Relaxed structures: CoSb2O6

In CoSb2O6, every Sb atom was replaced by P, Nb or Bi. Each began in the structure of CoSb2O6, and the atoms and the lattice relaxed within its symmetry.

CoSb2O6 (P42/mnm), spin-polarized, relaxed in PBE (CP2K):
{"group": "P4_2/mnm", "cell": {"a": 4.758, "c": 9.665}, "sites": [["Co", "2a", 0, 0, 0], ["O", "4f", 0.1965, 0.8035, 0.5], ["O", "8j", 0.1922, 0.8078, 0.1663], ["Sb", "4e", 0, 0, 0.3327]]}

CoP2O6 (P42/mnm), spin-polarized, unstable to distortion according to a learned potential, relaxed in PBE (CP2K):
{"group": "P4_2/mnm", "cell": {"a": 4.314, "c": 8.214}, "sites": [["Co", "2a", 0, 0, 0], ["O", "4f", 0.1752, 0.8248, 0.5], ["O", "8j", 0.2053, 0.7947, 0.1851], ["P", "4e", 0, 0, 0.33]]}

CoNb2O6 (P42/mnm), spin-polarized, unstable to distortion according to a learned potential, relaxed in PBE (CP2K):
{"group": "P4_2/mnm", "cell": {"a": 4.805, "c": 9.135}, "sites": [["Co", "2a", 0, 0, 0], ["Nb", "4e", 0, 0, 0.33], ["O", "4f", 0.1901, 0.8099, 0.5], ["O", "8j", 0.204, 0.796, 0.1739]]}

CoBi2O6 (P42/mnm), held on the lattice of CoSb2O6, relaxed in PBEsol (VASP):
{"group": "P4_2/mnm", "cell": {"a": 4.66, "c": 9.378}, "sites": [["Bi", "4e", 0, 0, 0.3344], ["Co", "2a", 0, 0, 0], ["O", "4f", 0.2212, 0.7788, 0.5], ["O", "8j", 0.1821, 0.8179, 0.1485]]}

CoBi2O6 (P42/mnm), held on the lattice of CoSb2O6, relaxed in PBE (CP2K):
{"group": "P4_2/mnm", "cell": {"a": 4.757, "c": 9.665}, "sites": [["Bi", "4e", 0, 0, 0.3342], ["Co", "2a", 0, 0, 0], ["O", "4f", 0.2207, 0.7793, 0.5], ["O", "8j", 0.1809, 0.8191, 0.1485]]}
